Relaxed structures: SrCaTi2N4

In SrCaTi2N4, one N atom in 16 (site 3 of 3) was replaced by C, P or S. All runs used one cell of 32 atoms, in which the atoms and the lattice relaxed.

C substituting for N (site 3 of 3) in SrCaTi2N4 (P4mm), 1 in 16, relaxed in r2SCAN (VASP):
{"group": "Imm2", "cell": {"a": 7.541, "b": 7.848, "c": 15.259}, "sites": [["C", "2b", 0, 0.5, 0.3201], ["Ca", "4c", 0.2479, 0.5, 0.1579], ["Ca", "4c", 0.2496, 0.5, 0.6553], ["N", "2a", 0, 0, 0.3299], ["N", "2a", 0, 0, 0.8212], ["N", "2b", 0, 0.5, 0.8243], ["N", "4c", 0.2475, 0.5, 0.9965], ["N", "4c", 0.2499, 0.5, 0.4952], ["N", "4d", 0, 0.2438, 0.1655], ["N", "4d", 0, 0.2522, 0.6654], ["N", "8e", 0.2482, 0.2516, 0.8374], ["Sr", "4d", 0, 0.2491, 0.0008], ["Sr", "4d", 0, 0.2504, 0.4997], ["Ti", "4c", 0.2484, 0, 0.8734], ["Ti", "4c", 0.2487, 0.5, 0.8756], ["Ti", "4d", 0, 0.2468, 0.2859], ["Ti", "4d", 0, 0.2514, 0.7852]]}

C substituting for N (site 3 of 3) in SrCaTi2N4 (P4mm), 1 in 16, relaxed in PBEsol (Quantum ESPRESSO):
{"group": "Imm2", "cell": {"a": 7.429, "b": 7.836, "c": 15.123}, "sites": [["C", "2a", 0, 0, 0.3173], ["Ca", "4c", 0.2479, 0, 0.158], ["Ca", "4c", 0.2497, 0, 0.6555], ["N", "2a", 0, 0, 0.8216], ["N", "2b", 0, 0.5, 0.3268], ["N", "2b", 0, 0.5, 0.8195], ["N", "4c", 0.2476, 0, 0.9968], ["N", "4c", 0.2495, 0, 0.4958], ["N", "4d", 0, 0.2483, 0.6651], ["N", "4d", 0, 0.256, 0.165], ["N", "8e", 0.2485, 0.2487, 0.8399], ["Sr", "4d", 0, 0.2494, 0.4996], ["Sr", "4d", 0, 0.2509, 0.0007], ["Ti", "4c", 0.2485, 0.5, 0.8732], ["Ti", "4c", 0.2487, 0, 0.8752], ["Ti", "4d", 0, 0.2489, 0.7855], ["Ti", "4d", 0, 0.2533, 0.2861]]}

P substituting for N (site 3 of 3) in SrCaTi2N4 (P4mm), 1 in 16, relaxed in r2SCAN (VASP):
{"group": "Imm2", "cell": {"a": 7.508, "b": 8.144, "c": 15.262}, "sites": [["Ca", "4c", 0.2213, 0.5, 0.6562], ["Ca", "4c", 0.2455, 0, 0.6524], ["N", "2a", 0, 0, 0.8141], ["N", "2b", 0, 0.5, 0.347], ["N", "2b", 0, 0.5, 0.8182], ["N", "4c", 0.2375, 0, 0.0006], ["N", "4c", 0.2478, 0, 0.4931], ["N", "4d", 0, 0.2595, 0.6649], ["N", "4d", 0, 0.311, 0.168], ["N", "8e", 0.2457, 0.2451, 0.8439], ["P", "2a", 0, 0, 0.2821], ["Sr", "4d", 0, 0.2506, 0.4949], ["Sr", "4d", 0, 0.2527, 0.0067], ["Ti", "4c", 0.2375, 0.5, 0.8735], ["Ti", "4c", 0.2411, 0, 0.8802], ["Ti", "4d", 0, 0.2443, 0.7856], ["Ti", "4d", 0, 0.2824, 0.2845]]}

P substituting for N (site 3 of 3) in SrCaTi2N4 (P4mm), 1 in 16, relaxed in PBEsol (Quantum ESPRESSO):
{"group": "Imm2", "cell": {"a": 7.441, "b": 8.08, "c": 15.129}, "sites": [["Ca", "4c", 0.2197, 0.5, 0.6557], ["Ca", "4c", 0.2457, 0, 0.6527], ["N", "2a", 0, 0, 0.8124], ["N", "2b", 0, 0.5, 0.3486], ["N", "2b", 0, 0.5, 0.8182], ["N", "4c", 0.2365, 0, 0.0009], ["N", "4c", 0.2468, 0, 0.4935], ["N", "4d", 0, 0.2619, 0.6645], ["N", "4d", 0, 0.3129, 0.168], ["N", "8e", 0.2464, 0.2456, 0.8445], ["P", "2a", 0, 0, 0.2789], ["Sr", "4d", 0, 0.251, 0.4947], ["Sr", "4d", 0, 0.2532, 0.0068], ["Ti", "4c", 0.2392, 0.5, 0.8732], ["Ti", "4c", 0.2402, 0, 0.8799], ["Ti", "4d", 0, 0.2455, 0.7859], ["Ti", "4d", 0, 0.2826, 0.2853]]}

S substituting for N (site 3 of 3) in SrCaTi2N4 (P4mm), 1 in 16, relaxed in r2SCAN (VASP):
{"group": "Imm2", "cell": {"a": 7.553, "b": 8.1, "c": 15.218}, "sites": [["Ca", "4c", 0.2237, 0, 0.6554], ["Ca", "4c", 0.247, 0.5, 0.653], ["N", "2a", 0, 0, 0.3446], ["N", "2a", 0, 0, 0.8296], ["N", "2b", 0, 0.5, 0.8155], ["N", "4c", 0.2386, 0.5, 0.9998], ["N", "4c", 0.2431, 0.5, 0.4937], ["N", "4d", 0, 0.1914, 0.167], ["N", "4d", 0, 0.2339, 0.6666], ["N", "8e", 0.249, 0.2478, 0.3417], ["S", "2b", 0, 0.5, 0.2776], ["Sr", "4d", 0, 0.246, 0.4965], ["Sr", "4d", 0, 0.2467, 0.0052], ["Ti", "4c", 0.2399, 0, 0.8741], ["Ti", "4c", 0.2414, 0.5, 0.8783], ["Ti", "4d", 0, 0.216, 0.2848], ["Ti", "4d", 0, 0.2534, 0.7876]]}

S substituting for N (site 3 of 3) in SrCaTi2N4 (P4mm), 1 in 16, relaxed in PBEsol (Quantum ESPRESSO):
{"group": "Imm2", "cell": {"a": 7.504, "b": 8.026, "c": 15.074}, "sites": [["Ca", "4c", 0.2225, 0, 0.6552], ["Ca", "4c", 0.2473, 0.5, 0.6533], ["N", "2a", 0, 0, 0.3471], ["N", "2a", 0, 0, 0.8311], ["N", "2b", 0, 0.5, 0.8141], ["N", "4c", 0.2373, 0.5, 0], ["N", "4c", 0.2418, 0.5, 0.4942], ["N", "4d", 0, 0.1891, 0.1668], ["N", "4d", 0, 0.2311, 0.6663], ["N", "8e", 0.2487, 0.2481, 0.3416], ["S", "2b", 0, 0.5, 0.2751], ["Sr", "4d", 0, 0.2455, 0.4963], ["Sr", "4d", 0, 0.246, 0.0051], ["Ti", "4c", 0.2407, 0.5, 0.8779], ["Ti", "4c", 0.2418, 0, 0.8737], ["Ti", "4d", 0, 0.216, 0.2854], ["Ti", "4d", 0, 0.2524, 0.788]]}
